Relaxed structures: Ti4GeSi7

The amount of Al in Ti4GeSi7 was varied, by putting it in place of one Si atom (site 5 of 5) in cells of 24 and 12 atoms. In each cell the atoms and the lattice relaxed.

Ti4GeSi7 (C2), relaxed in PBE (Quantum ESPRESSO):
{"group": "C2", "cell": {"a": 8.597, "b": 8.323, "c": 4.834, "beta": 90.02}, "sites": [["Ge", "2b", 0, 0.3361, 0.5], ["Si", "2a", 0, 0.1584, 0], ["Si", "2a", 0, 0.8359, 0], ["Si", "2b", 0, 0.667, 0.5], ["Si", "4c", 0.2467, 0.9145, 0.7571], ["Si", "4c", 0.2497, 0.5875, 0.7475], ["Ti", "2a", 0, 0.502, 0], ["Ti", "2b", 0, 0.9983, 0.5], ["Ti", "4c", 0.2483, 0.7492, 0.2485]]}

Al substituting for Si (site 5 of 5) in Ti4GeSi7 (C2), 7.14% Al, relaxed in PBE (Quantum ESPRESSO):
24
Lattice="4.3146 4.1695 -4.8511 4.3146 -4.1695 -4.8511 -4.3214 4.1695 -4.8571" pbc="T T T"
Ti 2.08 2.069 -10.943
Si 2.202 4.833 -10.876
Al 4.311 2.828 -9.705
Si 6.472 -0.738 -8.477
Si 2.151 0.73 -8.547
Si 2.132 3.455 -8.472
Si 4.296 -1.382 -7.284
Ti 0.007 0.042 -7.319
Ge 4.33 1.401 -7.314
Si 0.011 2.788 -7.275
Ge -0.022 5.57 -7.245
Si 2.176 -0.714 -6.087
Ti 2.145 2.091 -6.054
Si -2.164 3.431 -6.082
Si 2.157 4.9 -6.012
Si 4.315 -2.791 -4.851
Ti 4.315 0.001 -4.851
Si -0.003 1.374 -4.854
Si 4.315 2.843 -4.851
Ti -0.003 4.097 -4.854
Si 2.106 0.664 -3.683
Ti -2.152 2.091 -3.654
Ti 2.228 -2.1 -3.616
Ti -0.014 0.042 -2.389

Al substituting for Si (site 5 of 5) in Ti4GeSi7 (C2), 14.3% Al, relaxed in PBE (Quantum ESPRESSO):
12
Lattice="0.0043 0 4.8691 4.337 -4.1812 0.0038 4.337 4.1812 0.0038" pbc="T T T"
Si 4.337 -2.798 0.004
Ti 4.337 -0.058 0.004
Al 4.337 2.829 0.004
Ti 2.238 -2.105 1.236
Si 6.489 -0.726 1.244
Si 2.148 0.685 1.161
Ti 4.339 -4.11 2.438
Si 4.339 -1.373 2.438
Ge 4.339 1.44 2.438
Ti 6.44 -2.105 3.641
Si 2.19 -0.726 3.633
Si 6.53 0.685 3.716
